Relaxed structures: SnSi3

Films of SnSi3 with (010) faces were cut to different thicknesses. Hydrogen caps every broken bond. Indices refer to the conventional cell of the ordered crystal (Fmm2). On the tetragonal axes of the simpler crystal in which Sn and Si aren't told apart, (010) is of the type {110}. The in-plane lattice was held at the bulk's, and all atoms relaxed.

The (010) surface of SnSi3 (Fmm2), 4.8 Å film, hydrogen-capped, relaxed in r2SCAN:
8
Lattice="4.0276 0 0 -2.0138 5.091 0 0 0 18.121" pbc="T T F"
H 0.855 0.121 6.403
H 3.173 0.121 6.403
Si 2.014 0.058 7.308
Si 2.014 1.642 9.06
Sn 0 3.21 9.06
Si 2.014 0.058 10.813
H 0.855 0.121 11.718
H 3.173 0.121 11.718

The (010) surface of SnSi3 (Fmm2), 9.6 Å film, hydrogen-capped, relaxed in r2SCAN:
12
Lattice="4.0276 0 0 -2.0138 5.091 0 0 0 22.9444" pbc="T T F"
H 0.852 0.137 6.408
H 3.175 0.137 6.408
Si 2.014 0.076 7.312
Sn 0 3.218 9.046
Si 2.014 1.649 9.071
Si 2.014 0.054 10.835
Si 0 0.054 12.11
Si 0 1.649 13.873
Sn 2.014 3.218 13.898
Si 0 0.076 15.632
H 1.162 0.137 16.536
H 2.866 0.137 16.536

The (010) surface of SnSi3 (Fmm2), 14.5 Å film, hydrogen-capped, relaxed in r2SCAN:
16
Lattice="4.0276 0 0 -2.0138 5.091 0 0 0 27.7677" pbc="T T F"
H 0.852 0.145 6.408
H 3.175 0.145 6.408
Si 2.014 0.084 7.312
Sn 0 3.226 9.047
Si 2.014 1.657 9.071
Si 2.014 0.063 10.836
Si 0 0.064 12.113
Si 0 1.645 13.884
Sn 2.014 3.216 13.884
Si 0 0.064 15.655
Si 2.014 0.063 16.931
Si 2.014 1.657 18.697
Sn 0 3.226 18.721
Si 2.014 0.084 20.455
H 0.852 0.145 21.359
H 3.175 0.145 21.359

The (010) surface of SnSi3 (Fmm2), 19.3 Å film, hydrogen-capped, relaxed in r2SCAN:
20
Lattice="4.0276 0 0 -2.0138 5.091 0 0 0 32.5911" pbc="T T F"
H 0.852 0.149 6.408
H 3.175 0.149 6.408
Si 2.014 0.089 7.312
Sn 0 3.231 9.047
Si 2.014 1.662 9.071
Si 2.014 0.068 10.837
Si 0 0.07 12.113
Si 0 1.651 13.884
Sn 2.014 3.222 13.885
Si 0 0.07 15.657
Si 2.014 0.07 16.935
Si 2.014 1.651 18.707
Sn 0 3.222 18.706
Si 2.014 0.07 20.478
Si 0 0.068 21.754
Si 0 1.662 23.52
Sn 2.014 3.231 23.544
Si 0 0.089 25.279
H 1.162 0.149 26.183
H 2.866 0.149 26.183
